Crystal record: W3Co3GeSi2 (P-62m)

W3Co3GeSi2 was modelled from Ti3Co3GeSi2 (P-62m; itself made from TiCoSi by substitution) by replacing Ti by W.

How was it computed?
Structure relaxed by PBE in the program GPAW. Relaxed separately: the machine-learned potential SevenNet-0.

Computing times, on virtual CPUs of a shared server
Method | k-points | One run
PBE (GPAW) | 6×6×8 | 2.4 min on 2 CPUs
revTPSS (VASP) | 6×6×8 | not given
SevenNet-0 | n/a | under 1 s on 1 CPU
One run is the wall time to compute the 9-atom cell from scratch, at fixed geometry with those k-points, plus any analysis of its bands, orbitals and charges, which differs between methods.

The density of states is a broadened average over interpolated bands, and can be 20% or more from the value at the Fermi level itself. The properties listed below are for a state with no moment on Co.

Where are the atoms?
The crystal is hexagonal (P-62m). Its primitive cell in fractional coordinates:
a, b, c = 6.055, 6.055, 3.699 Å; α, β, γ = 90°, 90°, 120°
Si 0.6667 0.3333 0
Si 0.3333 0.6667 0
W 0.5783 0.5783 0.5
W 0.4217 0 0.5
W 0 0.4217 0.5
Co 0.7411 0 0
Co 0.2589 0.2589 0
Co 0 0.7411 0
Ge 0 0 0.5

What does the calculation predict?
Method | Formation energy (eV/atom) | Volume per atom (Å³) | Bulk modulus (GPa) | Density of states at E_F (states/eV per atom)
PBE | −0.189 | 13.05 | n/a | 0.97
SevenNet-0 | −0.301 | 13.05 | 234 | n/a

It has no band gap in PBE, and the states at the Fermi level are mainly Co d and W d.

What is known of its stability?
At 0 K, SevenNet-0 finds a vibration that is very soft or unstable.